Orthorhombic Ba2LiAg3In2Ge2 from first principles

This crystal was modelled from Ba2MgAg3Sn4 (P-4m2) by replacing Mg by Li, then replacing Sn by In, then replacing 50% of the In by Ge in an ordered pattern.

r2SCAN: meta-GGA DFT (VASP), gave the structure
PBEsol: plane-wave DFT (GPAW), relaxed for itself
PET-OMat-S: machine-learned potential, relaxed for itself
TM: meta-GGA DFT (VASP), at the r2SCAN geometry

Computing times, on virtual CPUs of a shared Intel Xeon server
Method | k-points | One run
r2SCAN (VASP) | 7×7×3 | not given
PBEsol (GPAW) | 7×7×3 | 3.7 min on 2 CPUs
SCAN (VASP) | 7×7×3 | not given
TM (VASP) | 7×7×3 | not given
PET-OMat-S | n/a | under 1 s on 1 CPU
One run is the wall time to compute the 10-atom cell from scratch, at fixed geometry with those k-points, plus any analysis of its bands, orbitals and charges, which differs between methods.

Optical values are for the mean permittivity over polarisations, from direct transitions, broadened by 0.1 eV or more, and lack excitons, local fields and phonons. They have a k-mesh of their own (10×10×4), which can leave them a few per cent off. Free electrons have Gaussian fillings of 0.2 eV here, and an assumed damping of 0.1 eV. In tests on known metals, the reflectance of orange or red light was typically 5 points off, but up to 30 in coloured ones such as copper and gold. In tests on known crystals, the index and extinction at 193 nm were typically 0.1 off, and at times 0.6. TM is Tao and Mo's meta-GGA, which comes from an expansion of the density matrix. The density of states is a broadened average over interpolated bands, and can be 20% or more from the value at the Fermi level itself.

data_Ba2LiAg3In2Ge2
_symmetry_space_group_name_H-M 'Pmm2'
_symmetry_Int_Tables_number 25
_cell_length_a 4.711
_cell_length_b 4.733
_cell_length_c 11.197
_cell_angle_alpha 90
_cell_angle_beta 90
_cell_angle_gamma 90
loop_
_atom_site_label
_atom_site_fract_x
_atom_site_fract_y
_atom_site_fract_z
Li1 0 0 0.9791
Ag1 0.5 0.5 0.9876
Ag2 0 0.5 0.6407
Ag3 0.5 0 0.3733
Ge1 0.5 0.5 0.5067
In1 0 0 0.5039
Ge2 0 0.5 0.8788
In2 0.5 0 0.1222
Ba1 0 0.5 0.2526
Ba2 0.5 0 0.7551

At 0 K, PET-OMat-S finds a vibration that is very soft or unstable.

Property | r2SCAN | PBEsol | PET-OMat-S | TM
Formation energy (eV/atom) | −0.336 | −0.318 | −0.303 | n/a
Volume per atom (Å³) | 24.97 | 24.10 | 25.76 | n/a
Reflectance at 589 nm (%) | 56.7 | 54.4 | n/a | 53.1
Refractive index at 589 nm | 1.56 | 1.76 | n/a | 1.81
Extinction coefficient at 193 nm | 1.68 | 1.71 | n/a | 1.62
Bulk modulus (GPa) | n/a | n/a | 43 | n/a
Density of states within 0.4 eV of E_F (states/eV per atom) | 0.52 | 0.55 | n/a | 0.56

It has no band gap in r2SCAN.